Relaxed structures: BiIn2SbTe6

Sheets with different numbers of (100) layers were taken from layered BiIn2SbTe6, stacked as in the bulk. Indices refer to the conventional cell of the ordered crystal (Cm). Each sheet stands free in vacuum, and its atoms and in-plane lattice relaxed.

A sheet of BiIn2SbTe6 (Cm), 1 layer, relaxed in PBE+D3(BJ) (VASP):
10
Lattice="4.2715 0 0 0 7.3304 0 0 0 20.2384" pbc="T T F"
Te 0 2.373 6.483
Te 2.136 6.087 6.485
In 0 4.868 8.062
Sb 2.136 1.175 8.161
Te 2.136 3.79 10.001
Te 0 7.212 10.125
Bi 0 2.476 12.067
In 2.136 6.131 12.098
Te 0 4.984 13.712
Te 2.136 1.22 13.78

A sheet of BiIn2SbTe6 (Cm), 2 layers, relaxed in PBE+D3(BJ) (VASP):
20
Lattice="4.2984 0 0 0 7.3525 0 0 0 30.078" pbc="T T F"
Te 0 2.343 6.468
Te 2.149 6.074 6.473
In 0 4.844 8.042
Sb 2.149 1.147 8.13
Te 2.149 3.773 9.98
Te 0 7.193 10.083
Bi 0 2.432 12.008
In 2.149 6.106 12.042
Te 2.149 1.187 13.722
Te 0 4.951 13.668
Te 0 0.073 16.399
Te 2.149 3.716 16.353
Sb 0 2.526 18.03
In 2.149 6.202 17.977
Te 0 5.132 19.887
Te 2.149 1.224 19.985
In 0 0.135 21.945
Bi 2.149 3.812 21.951
Te 0 2.552 23.643
Te 2.149 6.342 23.559
